Relaxed structures: CoNiSi

Films of CoNiSi with (110) faces were cut to different thicknesses. Each has the bulk's composition, and bare surfaces. The in-plane lattice was held at the bulk's, and all atoms relaxed.

CoNiSi (Pnma), relaxed in r2SCAN+rVV10:
{"group": "Pnma", "cell": {"a": 4.902, "b": 3.646, "c": 6.976}, "sites": [["Co", "4c", 0.0403, 0.25, 0.7898], ["Ni", "4c", 0.169, 0.25, 0.4369], ["Si", "4c", 0.204, 0.25, 0.1107]]}

The (110) surface of CoNiSi (Pnma), 4.4 Å film, spin-polarized, relaxed in r2SCAN:
18
Lattice="6.1277 0 0 0 6.9893 0 0 0 17.1604" pbc="T T F"
Si 4.445 2.175 6.794
Ni 3.916 0.005 7.027
Si 0.772 4.371 7.006
Co 4.608 4.522 7.324
Ni 0.122 6.53 7.443
Ni 2.568 3.087 7.574
Co 0.177 2.373 7.937
Si 1.935 0.85 8.041
Co 2.418 5.482 8.128
Co 4.111 1.508 9.032
Si 4.594 6.139 9.119
Co 0.224 4.616 9.223
Ni 3.961 3.902 9.586
Ni 0.279 0.459 9.718
Co 1.921 2.468 9.837
Ni 2.613 6.984 10.133
Si 5.757 2.618 10.154
Si 2.084 4.814 10.367

The (110) surface of CoNiSi (Pnma), 4.4 Å film, spin-polarized, relaxed in PBEsol:
18
Lattice="6.1223 0 0 0 6.9851 0 0 0 17.1604" pbc="T T F"
Si 4.496 2.122 6.793
Ni 3.89 6.942 7.043
Si 0.782 4.381 7.057
Co 4.632 4.464 7.377
Ni 0.105 6.533 7.441
Ni 2.616 3.067 7.559
Co 0.238 2.361 7.91
Si 1.948 0.818 8.047
Co 2.414 5.44 8.17
Co 4.11 1.545 8.99
Si 4.576 6.167 9.113
Co 0.164 4.624 9.251
Ni 3.907 3.918 9.602
Ni 0.296 0.452 9.719
Co 1.892 2.521 9.783
Ni 2.634 0.043 10.118
Si 5.742 2.604 10.104
Si 2.027 4.863 10.368

The (110) surface of CoNiSi (Pnma), 5.9 Å film, spin-polarized, relaxed in r2SCAN:
24
Lattice="6.1277 0 0 0 6.9893 0 0 0 18.6253" pbc="T T F"
Co 4.619 4.831 6.748
Ni 4.07 0.46 6.951
Si 0.662 4.267 7.084
Si 3.696 2.766 7.19
Ni 0.295 6.519 7.227
Co 5.863 2.207 7.633
Co 2.566 5.357 7.746
Si 2.035 0.773 7.939
Ni 1.929 3.012 8.624
Si 4.699 6.228 8.699
Ni 4.227 4.019 9.128
Co 4.008 1.496 9.251
Co 0.546 4.991 9.374
Ni 0.326 0.525 9.497
Si 5.983 2.734 9.926
Ni 2.625 6.506 10.002
Si 2.519 4.268 10.686
Co 1.988 1.862 10.879
Co 4.818 5.702 10.993
Ni 4.258 3.024 11.399
Si 0.857 6.261 11.436
Si 3.892 0.772 11.542
Ni 0.483 3.954 11.674
Co 6.063 1.337 11.877

The (110) surface of CoNiSi (Pnma), 5.9 Å film, spin-polarized, relaxed in PBEsol:
24
Lattice="6.1223 0 0 0 6.9851 0 0 0 18.6253" pbc="T T F"
Co 4.693 4.815 6.922
Ni 4.132 0.448 7.001
Si 0.76 4.241 7.104
Si 3.819 2.747 7.228
Ni 0.298 6.499 7.278
Co 5.976 2.182 7.63
Co 2.583 5.427 7.759
Si 2.047 0.784 7.932
Ni 2.016 3.023 8.616
Si 4.668 6.233 8.787
Ni 4.224 4.028 9.159
Co 4.004 1.483 9.277
Co 0.546 4.976 9.348
Ni 0.325 0.535 9.467
Si 6.004 2.741 9.838
Ni 2.533 6.515 10.009
Si 2.502 4.276 10.693
Co 1.967 1.934 10.866
Co 4.696 5.675 10.995
Ni 4.251 3.006 11.348
Si 0.73 6.24 11.397
Si 3.789 0.748 11.521
Ni 0.417 3.941 11.624
Co 5.979 1.323 11.704

The (110) surface of CoNiSi (Pnma), 7.3 Å film, spin-polarized, relaxed in r2SCAN:
30
Lattice="6.1277 0 0 0 6.9893 0 0 0 20.0903" pbc="T T F"
Co 4.483 4.942 6.64
Ni 3.94 0.442 6.956
Si 3.824 2.736 6.97
Si 0.453 4.295 7.228
Ni 0.175 6.557 7.36
Co 5.915 2.049 7.64
Co 2.484 5.449 7.889
Si 1.895 0.752 8.237
Ni 2.019 3.058 8.325
Si 4.557 6.215 8.733
Ni 4.44 3.922 8.876
Co 3.981 1.507 9.176
Co 0.567 5.008 9.467
Ni 0.093 0.407 9.86
Si 6.078 2.694 9.876
Si 2.627 4.295 10.214
Ni 2.485 6.583 10.23
Co 2.01 1.981 10.624
Co 4.725 5.482 10.914
Ni 4.265 3.068 11.214
Si 4.149 0.774 11.357
Ni 0.559 3.931 11.765
Si 0.683 6.237 11.853
Co 0.093 1.54 12.201
Co 2.79 4.94 12.451
Ni 2.403 0.432 12.73
Si 2.125 2.694 12.862
Si 4.882 4.253 13.12
Ni 4.766 6.547 13.134
Co 4.222 2.047 13.45

The (110) surface of CoNiSi (Pnma), 7.3 Å film, spin-polarized, relaxed in PBEsol:
30
Lattice="6.1223 0 0 0 6.9851 0 0 0 20.0903" pbc="T T F"
Co 4.467 5.017 6.696
Ni 4.011 0.482 6.975
Si 4.01 2.781 6.976
Si 0.419 4.194 7.314
Ni 0.203 6.475 7.413
Co 5.993 1.962 7.788
Co 2.518 5.479 7.901
Si 1.917 0.736 8.227
Ni 2.117 3.018 8.272
Si 4.549 6.243 8.777
Ni 4.481 3.939 8.882
Co 3.969 1.497 9.188
Co 0.586 4.961 9.478
Ni 0.108 0.409 9.872
Si 6.081 2.711 9.936
Si 2.617 4.274 10.155
Ni 2.468 6.576 10.218
Co 1.989 2.024 10.612
Co 4.728 5.488 10.902
Ni 4.217 3.046 11.208
Si 4.148 0.742 11.313
Ni 0.458 3.967 11.818
Si 0.659 6.249 11.864
Co 0.058 1.506 12.189
Co 2.705 5.023 12.302
Ni 2.372 0.511 12.678
Si 2.156 2.791 12.776
Si 4.688 4.204 13.114
Ni 4.687 6.503 13.115
Co 4.231 1.968 13.395

The (110) surface of CoNiSi (Pnma), 8.8 Å film, spin-polarized, relaxed in r2SCAN:
36
Lattice="6.1277 0 0 0 6.9893 0 0 0 21.5553" pbc="T T F"
Co 4.5 4.918 6.669
Ni 3.945 0.441 6.951
Si 3.796 2.732 6.981
Si 0.496 4.306 7.173
Ni 0.169 6.557 7.347
Co 5.895 2.086 7.64
Co 2.481 5.436 7.861
Si 1.905 0.752 8.178
Ni 1.994 3.049 8.332
Si 4.543 6.213 8.73
Ni 4.41 3.915 8.919
Co 3.962 1.526 9.184
Co 0.547 4.991 9.437
Ni 0.095 0.428 9.782
Si 6.033 2.703 9.912
Si 2.598 4.273 10.197
Ni 2.508 6.586 10.174
Co 2.002 1.992 10.635
Co 4.728 5.486 10.92
Si 4.132 0.779 11.358
Ni 4.222 3.091 11.381
Si 0.697 6.198 11.643
Ni 0.507 3.923 11.773
Co 0.055 1.496 12.118
Co 2.768 5.02 12.371
Ni 2.32 0.42 12.636
Si 2.187 2.719 12.826
Ni 4.736 6.543 13.223
Si 4.825 4.247 13.377
Co 4.249 1.941 13.694
Co 0.835 5.581 13.915
Ni 0.433 3.063 14.208
Si 0.107 0.811 14.382
Ni 2.784 3.935 14.604
Si 2.934 6.227 14.574
Co 2.23 1.423 14.886

The (110) surface of CoNiSi (Pnma), 8.8 Å film, spin-polarized, relaxed in PBEsol:
36
Lattice="6.1223 0 0 0 6.9851 0 0 0 21.5553" pbc="T T F"
Co 4.487 5.003 6.711
Ni 4.023 0.482 6.99
Si 3.983 2.78 6.999
Si 0.46 4.216 7.276
Ni 0.209 6.482 7.407
Co 5.99 2.007 7.775
Co 2.52 5.478 7.881
Si 1.933 0.749 8.194
Ni 2.108 3.029 8.301
Si 4.553 6.232 8.782
Ni 4.462 3.938 8.914
Co 3.968 1.51 9.211
Co 0.591 4.945 9.465
Ni 0.118 0.442 9.777
Si 6.044 2.708 9.946
Si 2.623 4.263 10.19
Ni 2.501 6.573 10.191
Co 1.999 2.028 10.632
Co 4.725 5.52 10.923
Si 4.101 0.771 11.365
Ni 4.223 3.081 11.364
Si 0.68 6.2 11.61
Ni 0.483 3.935 11.778
Co 0.011 1.453 12.09
Co 2.756 5.003 12.344
Ni 2.262 0.446 12.641
Si 2.171 2.739 12.774
Ni 4.616 6.522 13.254
Si 4.791 4.241 13.361
Co 4.204 1.986 13.674
Co 0.734 5.499 13.781
Ni 0.393 2.989 14.148
Si 0.141 0.723 14.279
Ni 2.701 3.974 14.565
Si 2.741 6.273 14.556
Co 2.237 1.511 14.844

The (110) surface of CoNiSi (Pnma), 8.8 Å film, spin-polarized, relaxed in r2SCAN+rVV10:
36
Lattice="6.1092 0 0 0 6.9761 0 0 0 21.5553" pbc="T T F"
Co 4.481 4.913 6.675
Ni 3.933 0.441 6.956
Si 3.775 2.73 6.982
Si 0.495 4.296 7.174
Ni 0.167 6.546 7.354
Co 5.873 2.081 7.645
Co 2.472 5.424 7.866
Si 1.899 0.75 8.181
Ni 1.983 3.042 8.345
Si 4.526 6.203 8.736
Ni 4.393 3.907 8.921
Co 3.949 1.525 9.187
Co 0.542 4.983 9.438
Ni 0.094 0.428 9.786
Si 6.017 2.7 9.911
Si 2.585 4.262 10.203
Ni 2.499 6.571 10.175
Co 1.997 1.984 10.637
Co 4.712 5.472 10.918
Si 4.124 0.774 11.352
Ni 4.211 3.083 11.381
Si 0.692 6.188 11.644
Ni 0.507 3.916 11.769
Co 0.059 1.495 12.118
Co 2.761 5.013 12.369
Ni 2.317 0.419 12.634
Si 2.184 2.715 12.819
Ni 4.727 6.53 13.21
Si 4.811 4.238 13.374
Co 4.238 1.936 13.689
Co 0.837 5.569 13.91
Ni 0.434 3.057 14.202
Si 0.105 0.807 14.381
Ni 2.777 3.929 14.599
Si 2.934 6.218 14.573
Co 2.229 1.425 14.88
